Relaxed structures: Ag4CuInSn2

Biaxial strain was applied to Ag4CuInSn2 in the (010) plane. Positive strain is tensile. Indices refer to the conventional cell of the ordered crystal (Pm). The atoms and the rest of the lattice relaxed, so that the only stress is the imposed one.

Ag4CuInSn2 (Pm), relaxed in PBE (VASP):
{"group": "Pm", "cell": {"a": 5.881, "b": 4.618, "c": 5.93, "beta": 90.41}, "sites": [["Ag", "1a", 0.1716, 0, 0.2482], ["Ag", "1b", 0.2849, 0.5, 0.9694], ["Ag", "1b", 0.7911, 0.5, 0.7754], ["Ag", "1b", 0.8805, 0.5, 0.2782], ["Cu", "1a", 0.7168, 0, 0.4901], ["In", "1a", 0.1112, 0, 0.734], ["Sn", "1a", 0.6363, 0, 0.0354], ["Sn", "1b", 0.4077, 0.5, 0.4694]]}

Ag4CuInSn2 (Pm), relaxed in PBEsol (CP2K):
{"group": "Pm", "cell": {"a": 5.805, "b": 4.565, "c": 5.916, "beta": 90.12}, "sites": [["Ag", "1a", 0.7524, 0, 0.161], ["Ag", "1b", 0.0278, 0.5, 0.278], ["Ag", "1b", 0.2282, 0.5, 0.8011], ["Ag", "1b", 0.7253, 0.5, 0.8788], ["Cu", "1a", 0.5067, 0, 0.7308], ["In", "1a", 0.2632, 0, 0.112], ["Sn", "1a", 0.9688, 0, 0.6288], ["Sn", "1b", 0.5276, 0.5, 0.4095]]}

Ag4CuInSn2 (Pm), -1% biaxial strain in the (010) plane, relaxed in r2SCAN (VASP):
{"group": "Pm", "cell": {"a": 5.772, "b": 4.602, "c": 5.819, "beta": 90.54}, "sites": [["Ag", "1a", 0.1736, 0, 0.2484], ["Ag", "1b", 0.2849, 0.5, 0.9686], ["Ag", "1b", 0.7893, 0.5, 0.7748], ["Ag", "1b", 0.8795, 0.5, 0.278], ["Cu", "1a", 0.7151, 0, 0.4915], ["In", "1a", 0.1126, 0, 0.7347], ["Sn", "1a", 0.6415, 0, 0.0342], ["Sn", "1b", 0.4034, 0.5, 0.4698]]}

Ag4CuInSn2 (Pm), -1% biaxial strain in the (010) plane, relaxed in PBE (VASP):
{"group": "Pm", "cell": {"a": 5.821, "b": 4.672, "c": 5.871, "beta": 90.4}, "sites": [["Ag", "1a", 0.1697, 0, 0.2469], ["Ag", "1b", 0.285, 0.5, 0.9693], ["Ag", "1b", 0.7924, 0.5, 0.7759], ["Ag", "1b", 0.8804, 0.5, 0.279], ["Cu", "1a", 0.7143, 0, 0.4927], ["In", "1a", 0.1144, 0, 0.7345], ["Sn", "1a", 0.6381, 0, 0.0335], ["Sn", "1b", 0.4056, 0.5, 0.4683]]}

Ag4CuInSn2 (Pm), -1% biaxial strain in the (010) plane, relaxed in PBEsol (CP2K):
{"group": "Pm", "cell": {"a": 5.747, "b": 4.619, "c": 5.857, "beta": 90.12}, "sites": [["Ag", "1a", 0.7531, 0, 0.1598], ["Ag", "1b", 0.0282, 0.5, 0.2783], ["Ag", "1b", 0.2271, 0.5, 0.8012], ["Ag", "1b", 0.724, 0.5, 0.879], ["Cu", "1a", 0.5062, 0, 0.7303], ["In", "1a", 0.2622, 0, 0.114], ["Sn", "1a", 0.9706, 0, 0.6299], ["Sn", "1b", 0.5287, 0.5, 0.4075]]}

Ag4CuInSn2 (Pm), -2% biaxial strain in the (010) plane, relaxed in r2SCAN (VASP):
{"group": "Pm", "cell": {"a": 5.713, "b": 4.66, "c": 5.76, "beta": 90.54}, "sites": [["Ag", "1a", 0.1724, 0, 0.2474], ["Ag", "1b", 0.2847, 0.5, 0.9688], ["Ag", "1b", 0.7909, 0.5, 0.7752], ["Ag", "1b", 0.8794, 0.5, 0.2786], ["Cu", "1a", 0.7118, 0, 0.4936], ["In", "1a", 0.1159, 0, 0.7353], ["Sn", "1a", 0.6439, 0, 0.0319], ["Sn", "1b", 0.4011, 0.5, 0.4692]]}

Ag4CuInSn2 (Pm), -2% biaxial strain in the (010) plane, relaxed in PBE (VASP):
{"group": "Pm", "cell": {"a": 5.763, "b": 4.732, "c": 5.812, "beta": 90.4}, "sites": [["Ag", "1a", 0.1683, 0, 0.2455], ["Ag", "1b", 0.2848, 0.5, 0.9688], ["Ag", "1b", 0.7937, 0.5, 0.7766], ["Ag", "1b", 0.8807, 0.5, 0.2798], ["Cu", "1a", 0.7104, 0, 0.496], ["In", "1a", 0.1176, 0, 0.7344], ["Sn", "1a", 0.6404, 0, 0.0317], ["Sn", "1b", 0.4039, 0.5, 0.4672]]}

Ag4CuInSn2 (Pm), -2% biaxial strain in the (010) plane, relaxed in PBEsol (CP2K):
{"group": "Pm", "cell": {"a": 5.689, "b": 4.674, "c": 5.798, "beta": 90.12}, "sites": [["Ag", "1a", 0.7545, 0, 0.1605], ["Ag", "1b", 0.0295, 0.5, 0.2799], ["Ag", "1b", 0.2243, 0.5, 0.8024], ["Ag", "1b", 0.7204, 0.5, 0.8827], ["Cu", "1a", 0.5056, 0, 0.7202], ["In", "1a", 0.2632, 0, 0.1145], ["Sn", "1a", 0.9726, 0, 0.6324], ["Sn", "1b", 0.53, 0.5, 0.4074]]}

Ag4CuInSn2 (Pm), -3% biaxial strain in the (010) plane, relaxed in r2SCAN (VASP):
{"group": "Pm", "cell": {"a": 5.655, "b": 4.729, "c": 5.701, "beta": 90.54}, "sites": [["Ag", "1a", 0.1707, 0, 0.2468], ["Ag", "1b", 0.2842, 0.5, 0.9692], ["Ag", "1b", 0.792, 0.5, 0.7753], ["Ag", "1b", 0.8784, 0.5, 0.2785], ["Cu", "1a", 0.7098, 0, 0.4961], ["In", "1a", 0.1202, 0, 0.736], ["Sn", "1a", 0.6464, 0, 0.0297], ["Sn", "1b", 0.3983, 0.5, 0.4686]]}

Ag4CuInSn2 (Pm), -3% biaxial strain in the (010) plane, relaxed in PBE (VASP):
{"group": "Pm", "cell": {"a": 5.704, "b": 4.806, "c": 5.752, "beta": 90.4}, "sites": [["Ag", "1a", 0.1669, 0, 0.2445], ["Ag", "1b", 0.2847, 0.5, 0.9685], ["Ag", "1b", 0.7949, 0.5, 0.7774], ["Ag", "1b", 0.881, 0.5, 0.2803], ["Cu", "1a", 0.7067, 0, 0.4988], ["In", "1a", 0.1214, 0, 0.7344], ["Sn", "1a", 0.6421, 0, 0.0295], ["Sn", "1b", 0.4023, 0.5, 0.4665]]}

Ag4CuInSn2 (Pm), -3% biaxial strain in the (010) plane, relaxed in PBEsol (CP2K):
{"group": "Pm", "cell": {"a": 5.631, "b": 4.741, "c": 5.739, "beta": 90.12}, "sites": [["Ag", "1a", 0.7568, 0, 0.1582], ["Ag", "1b", 0.0308, 0.5, 0.2797], ["Ag", "1b", 0.2233, 0.5, 0.8013], ["Ag", "1b", 0.7197, 0.5, 0.8822], ["Cu", "1a", 0.5, 0, 0.7189], ["In", "1a", 0.2641, 0, 0.1198], ["Sn", "1a", 0.9731, 0, 0.6346], ["Sn", "1b", 0.5321, 0.5, 0.4053]]}

Ag4CuInSn2 (Pm), -3% biaxial strain in the (010) plane, other dimensions held, relaxed in r2SCAN (VASP):
{"group": "Pm", "cell": {"a": 5.655, "b": 4.551, "c": 5.701, "beta": 90.54}, "sites": [["Ag", "1a", 0.1718, 0, 0.246], ["Ag", "1b", 0.2905, 0.5, 0.9688], ["Ag", "1b", 0.7937, 0.5, 0.7751], ["Ag", "1b", 0.8787, 0.5, 0.2785], ["Cu", "1a", 0.7061, 0, 0.4964], ["In", "1a", 0.1158, 0, 0.7331], ["Sn", "1a", 0.6426, 0, 0.0318], ["Sn", "1b", 0.4008, 0.5, 0.4703]]}

Ag4CuInSn2 (Pm), -3% biaxial strain in the (010) plane, other dimensions held, relaxed in PBE (VASP):
{"group": "Pm", "cell": {"a": 5.704, "b": 4.619, "c": 5.752, "beta": 90.4}, "sites": [["Ag", "1a", 0.1686, 0, 0.244], ["Ag", "1b", 0.2902, 0.5, 0.9687], ["Ag", "1b", 0.796, 0.5, 0.7761], ["Ag", "1b", 0.8797, 0.5, 0.2795], ["Cu", "1a", 0.7048, 0, 0.499], ["In", "1a", 0.1177, 0, 0.7323], ["Sn", "1a", 0.6405, 0, 0.0319], ["Sn", "1b", 0.4025, 0.5, 0.4684]]}

Ag4CuInSn2 (Pm), -3% biaxial strain in the (010) plane, other dimensions held, relaxed in PBEsol (CP2K):
{"group": "Pm", "cell": {"a": 5.631, "b": 4.565, "c": 5.739, "beta": 90.12}, "sites": [["Ag", "1a", 0.756, 0, 0.1605], ["Ag", "1b", 0.0301, 0.5, 0.2847], ["Ag", "1b", 0.2253, 0.5, 0.8024], ["Ag", "1b", 0.7222, 0.5, 0.8798], ["Cu", "1a", 0.5003, 0, 0.7182], ["In", "1a", 0.2654, 0, 0.1161], ["Sn", "1a", 0.9711, 0, 0.6329], ["Sn", "1b", 0.5297, 0.5, 0.4053]]}
